Relaxed structures: Hf4InC2Sb

Films of Hf4InC2Sb with (11-20) faces were cut to different thicknesses. Each has the bulk's composition, and bare surfaces. Indices refer to the conventional cell of the ordered crystal (P-6m2). The in-plane lattice was held at the bulk's, and all atoms relaxed.

The (11-20) surface of Hf4InC2Sb (P-6m2), 5.0 Å film, relaxed in r2SCAN:
24
Lattice="14.3001 0 0 0 5.8164 0 0 0 16.3272" pbc="T T F"
Sb 7.15 1.378 6.032
Hf 4.78 3.008 6.482
Hf 9.52 3.008 6.482
Hf 2.596 0.839 6.601
Hf 11.704 0.839 6.601
In 0 2.578 6.594
C 3.779 4.883 6.654
C 10.521 4.883 6.654
Hf 5.11 0.015 8.164
Hf 9.19 0.015 8.164
C 3.781 1.936 8.164
C 10.519 1.936 8.164
Sb 7.15 3.725 8.164
Hf 2.478 3.925 8.164
Hf 11.822 3.925 8.164
In 0 5.67 8.164
Hf 2.596 0.839 9.726
Hf 11.704 0.839 9.726
In 0 2.578 9.733
C 3.779 4.883 9.674
C 10.521 4.883 9.674
Hf 4.78 3.008 9.845
Hf 9.52 3.008 9.845
Sb 7.15 1.378 10.295

The (11-20) surface of Hf4InC2Sb (P-6m2), 5.0 Å film, relaxed in PBEsol:
24
Lattice="14.2457 0 0 0 5.7621 0 0 0 16.3272" pbc="T T F"
Sb 7.123 1.322 6.104
Hf 4.769 2.97 6.507
Hf 9.476 2.97 6.507
Hf 2.572 0.835 6.622
Hf 11.674 0.835 6.622
In 0 2.59 6.606
C 3.765 4.838 6.649
C 10.481 4.838 6.649
Hf 5.085 0.03 8.164
Hf 9.161 0.03 8.164
C 3.75 1.922 8.164
C 10.496 1.922 8.164
Sb 7.123 3.691 8.164
Hf 2.479 3.892 8.164
Hf 11.766 3.892 8.164
In 0 5.61 8.164
Hf 2.572 0.835 9.705
Hf 11.674 0.835 9.705
In 0 2.59 9.721
C 3.765 4.838 9.679
C 10.481 4.838 9.679
Hf 4.769 2.97 9.821
Hf 9.476 2.97 9.821
Sb 7.123 1.322 10.223

The (11-20) surface of Hf4InC2Sb (P-6m2), 6.7 Å film, relaxed in r2SCAN:
32
Lattice="14.3001 0 0 0 5.8164 0 0 0 17.9908" pbc="T T F"
Sb 7.15 1.339 6.073
Hf 4.747 3.01 6.445
Hf 9.553 3.01 6.445
Hf 2.557 0.855 6.592
Hf 11.743 0.855 6.592
C 3.709 4.868 6.668
C 10.591 4.868 6.668
In 0 2.609 6.807
Sb 7.15 3.792 7.911
In 0 5.642 8.016
Hf 5.036 0.034 8.094
Hf 9.264 0.034 8.094
C 3.789 1.969 8.118
C 10.511 1.969 8.118
Hf 2.502 3.899 8.219
Hf 11.798 3.899 8.219
Hf 2.502 0.991 9.771
Hf 11.798 0.991 9.771
Hf 5.036 2.942 9.897
Hf 9.264 2.942 9.897
C 3.789 4.878 9.873
C 10.511 4.878 9.873
In 0 2.734 9.975
Sb 7.15 0.884 10.079
In 0 5.517 11.184
C 3.709 1.96 11.323
C 10.591 1.96 11.323
Hf 2.557 3.763 11.399
Hf 11.743 3.763 11.399
Hf 4.747 0.102 11.546
Hf 9.553 0.102 11.546
Sb 7.15 4.247 11.918

The (11-20) surface of Hf4InC2Sb (P-6m2), 6.7 Å film, relaxed in PBEsol:
32
Lattice="14.2457 0 0 0 5.7621 0 0 0 17.9908" pbc="T T F"
Sb 7.123 1.286 6.156
Hf 4.747 2.982 6.491
Hf 9.499 2.982 6.491
Hf 2.534 0.851 6.618
Hf 11.711 0.851 6.618
C 3.683 4.823 6.668
C 10.563 4.823 6.668
In 0 2.606 6.82
Sb 7.123 3.772 7.943
In 0 5.592 8.03
Hf 4.999 0.033 8.114
Hf 9.247 0.033 8.114
C 3.755 1.951 8.128
C 10.491 1.951 8.128
Hf 2.488 3.861 8.23
Hf 11.758 3.861 8.23
Hf 2.488 0.98 9.761
Hf 11.758 0.98 9.761
Hf 4.999 2.914 9.877
Hf 9.247 2.914 9.877
C 3.755 4.832 9.863
C 10.491 4.832 9.863
Sb 7.123 0.891 10.048
In 0 2.711 9.96
In 0 5.488 11.171
C 3.683 1.942 11.323
C 10.563 1.942 11.323
Hf 2.534 3.732 11.373
Hf 11.711 3.732 11.373
Hf 4.747 0.101 11.5
Hf 9.499 0.101 11.5
Sb 7.123 4.167 11.835

The (11-20) surface of Hf4InC2Sb (P-6m2), 8.3 Å film, relaxed in r2SCAN:
40
Lattice="14.3001 0 0 0 5.8164 0 0 0 19.6544" pbc="T T F"
Sb 7.15 1.466 5.923
Hf 4.705 3 6.41
Hf 9.595 3 6.41
Hf 2.524 0.842 6.633
Hf 11.776 0.842 6.633
C 3.69 4.868 6.652
C 10.61 4.868 6.652
In 0 2.658 6.796
Sb 7.15 3.799 7.851
Hf 5.032 0.01 8.078
Hf 9.268 0.01 8.078
C 3.772 1.941 8.113
C 10.528 1.941 8.113
Hf 2.51 3.895 8.225
Hf 11.79 3.895 8.225
In 0 5.69 8.207
Sb 7.15 0.909 9.827
Hf 2.563 0.964 9.827
Hf 11.737 0.964 9.827
In 0 2.794 9.827
Hf 4.982 2.901 9.827
Hf 9.318 2.901 9.827
C 3.827 4.874 9.827
C 10.473 4.874 9.827
Hf 2.51 3.895 11.429
Hf 11.79 3.895 11.429
In 0 5.69 11.447
C 3.772 1.941 11.541
C 10.528 1.941 11.541
Hf 5.032 0.01 11.576
Hf 9.268 0.01 11.576
Sb 7.15 3.799 11.804
In 0 2.658 12.858
Hf 2.524 0.842 13.021
Hf 11.776 0.842 13.021
C 3.69 4.868 13.003
C 10.61 4.868 13.003
Hf 4.705 3 13.244
Hf 9.595 3 13.244
Sb 7.15 1.466 13.732

The (11-20) surface of Hf4InC2Sb (P-6m2), 8.3 Å film, relaxed in PBEsol:
40
Lattice="14.2457 0 0 0 5.7621 0 0 0 19.6544" pbc="T T F"
Sb 7.123 1.376 6.021
Hf 4.716 2.961 6.468
Hf 9.53 2.961 6.468
Hf 2.509 0.838 6.661
Hf 11.737 0.838 6.661
C 3.675 4.82 6.663
C 10.571 4.82 6.663
In 0 2.658 6.804
Sb 7.123 3.771 7.899
Hf 5.006 0.019 8.096
Hf 9.24 0.019 8.096
C 3.738 1.927 8.136
C 10.508 1.927 8.136
Hf 2.496 3.86 8.23
Hf 11.75 3.86 8.23
In 0 5.643 8.208
Sb 7.123 0.915 9.827
Hf 2.541 0.954 9.827
Hf 11.705 0.954 9.827
In 0 2.783 9.827
Hf 4.951 2.886 9.827
Hf 9.295 2.886 9.827
C 3.792 4.831 9.827
C 10.453 4.831 9.827
Hf 2.496 3.86 11.424
Hf 11.75 3.86 11.424
In 0 5.643 11.446
C 3.738 1.927 11.518
C 10.508 1.927 11.518
Hf 5.006 0.019 11.559
Hf 9.24 0.019 11.559
Sb 7.123 3.771 11.756
In 0 2.658 12.851
Hf 2.509 0.838 12.994
Hf 11.737 0.838 12.994
C 3.675 4.82 12.991
C 10.571 4.82 12.991
Hf 4.716 2.961 13.186
Hf 9.53 2.961 13.186
Sb 7.123 1.376 13.634
